Relaxed structures: Rb4IrO4

One point defect at a time was put into Rb4IrO4: O vacancy; O interstitial. The perfect cell has 36 atoms. Its lattice was held, and the atoms relaxed.

Rb4IrO4 (I4/m), spin-polarized, not the ground state, relaxed in r2SCAN:
{"group": "I4/m", "cell": {"a": 8.175, "c": 5.63}, "sites": [["Ir", "2a", 0, 0, 0], ["O", "8h", 0.0715, 0.2239, 0], ["Rb", "8h", 0.0924, 0.2936, 0.5]]}

Rb4IrO4 (I4/m), spin-polarized, not the ground state, relaxed in PBEsol:
{"group": "I4/m", "cell": {"a": 8.156, "c": 5.582}, "sites": [["Ir", "2a", 0, 0, 0], ["O", "8h", 0.0702, 0.2245, 0], ["Rb", "8h", 0.0968, 0.2926, 0.5]]}

A neutral O vacancy in Rb4IrO4 (I4/m), 36-atom cell, spin-polarized, not the ground state, relaxed in r2SCAN:
35
Lattice="8.1751 0 5.63 8.1751 0 -5.63 0 8.1751 -5.63" pbc="T T T"
Rb 10.592 7.388 -8.498
Rb 7.43 5.791 -8.422
O 8.751 1.834 -5.63
Rb 6.526 3.319 -5.63
Rb 9.877 4.768 -5.63
Rb 4.611 6.38 -5.63
Rb 12.983 6.561 -5.63
O 7.268 6.809 -5.63
O 1.865 7.547 -5.63
O 10.33 7.534 -5.63
Ir 8.583 8.111 -5.63
Rb 5.865 0.751 -2.864
O 3.549 2.21 -2.792
O 11.724 2.21 -2.838
Rb 8.95 2.347 -2.798
O 5.975 3.474 -2.802
O 14.15 3.474 -2.828
Ir 4.111 4.052 -2.811
Ir 12.286 4.052 -2.819
O 2.248 4.628 -2.798
O 10.423 4.628 -2.832
Rb 7.43 5.791 -2.838
O 4.691 5.882 -2.847
O 12.867 5.882 -2.783
Rb 10.592 7.388 -2.761
Ir 16.326 0.004 0
O 14.433 0.644 0
Rb 3.209 1.673 0
O 8.307 1.764 0
Rb 11.678 1.768 0
Rb 6.386 3.612 0
Rb 9.766 4.85 0
O 7.541 6.357 0
Rb 8.95 2.347 2.798
Rb 5.865 0.751 2.864

A neutral O vacancy in Rb4IrO4 (I4/m), 36-atom cell, spin-polarized, not the ground state, relaxed in PBEsol:
35
Lattice="8.1561 0 5.5818 8.1561 0 -5.5818 0 8.1561 -5.5818" pbc="T T T"
Rb 10.56 7.332 -8.419
Rb 7.366 5.789 -8.348
O 8.722 1.83 -5.582
Rb 6.51 3.282 -5.582
Rb 9.881 4.777 -5.582
Rb 4.637 6.346 -5.582
Rb 12.967 6.546 -5.582
O 7.266 6.778 -5.582
O 1.839 7.54 -5.582
O 10.321 7.524 -5.582
Ir 8.569 8.085 -5.582
Rb 5.853 0.796 -2.834
O 3.548 2.193 -2.768
O 11.704 2.193 -2.814
Rb 8.97 2.333 -2.768
O 5.963 3.479 -2.784
O 14.119 3.479 -2.798
Ir 4.1 4.043 -2.79
Ir 12.256 4.043 -2.792
O 2.239 4.606 -2.777
O 10.395 4.606 -2.804
Rb 7.366 5.789 -2.815
O 4.67 5.882 -2.823
O 12.826 5.882 -2.759
Rb 10.56 7.332 -2.745
Ir 16.283 0.002 0
O 14.411 0.63 0
Rb 3.175 1.671 0
O 8.272 1.749 0
Rb 11.635 1.77 0
Rb 6.37 3.59 0
Rb 9.753 4.873 0
O 7.524 6.336 0
Rb 5.853 0.796 2.834
Rb 8.97 2.333 2.768

A neutral O interstitial in Rb4IrO4 (I4/m), 36-atom cell, spin-polarized, not the ground state, relaxed in r2SCAN:
{"group": "I4", "cell": {"a": 11.561, "c": 11.26}, "sites": [["Ir", "2a", 0, 0, 0.4822], ["Ir", "2a", 0, 0, 0.994], ["Ir", "4b", 0, 0.5, 0.2492], ["O", "2a", 0, 0, 0.3196], ["O", "8c", 0.0732, 0.3511, 0.7493], ["O", "8c", 0.0739, 0.3512, 0.2493], ["O", "8c", 0.0762, 0.8543, 0.5072], ["O", "8c", 0.0763, 0.8523, 0.9955], ["Rb", "8c", 0.0987, 0.3073, 0.4987], ["Rb", "8c", 0.0996, 0.3064, 0.9991], ["Rb", "8c", 0.1038, 0.8051, 0.7521], ["Rb", "8c", 0.1074, 0.8066, 0.2435]]}

A neutral O interstitial in Rb4IrO4 (I4/m), 36-atom cell, spin-polarized, not the ground state, relaxed in PBEsol:
{"group": "I4", "cell": {"a": 11.534, "c": 11.164}, "sites": [["Ir", "2a", 0, 0, 0.4824], ["Ir", "2a", 0, 0, 0.9938], ["Ir", "4b", 0, 0.5, 0.2493], ["O", "2a", 0, 0, 0.3178], ["O", "8c", 0.0741, 0.3514, 0.7494], ["O", "8c", 0.0746, 0.3515, 0.2494], ["O", "8c", 0.0775, 0.8527, 0.9955], ["O", "8c", 0.0775, 0.8544, 0.5071], ["Rb", "8c", 0.0956, 0.3054, 0.4989], ["Rb", "8c", 0.0965, 0.3047, 0.9991], ["Rb", "8c", 0.1015, 0.8033, 0.7519], ["Rb", "8c", 0.1049, 0.8053, 0.2439]]}
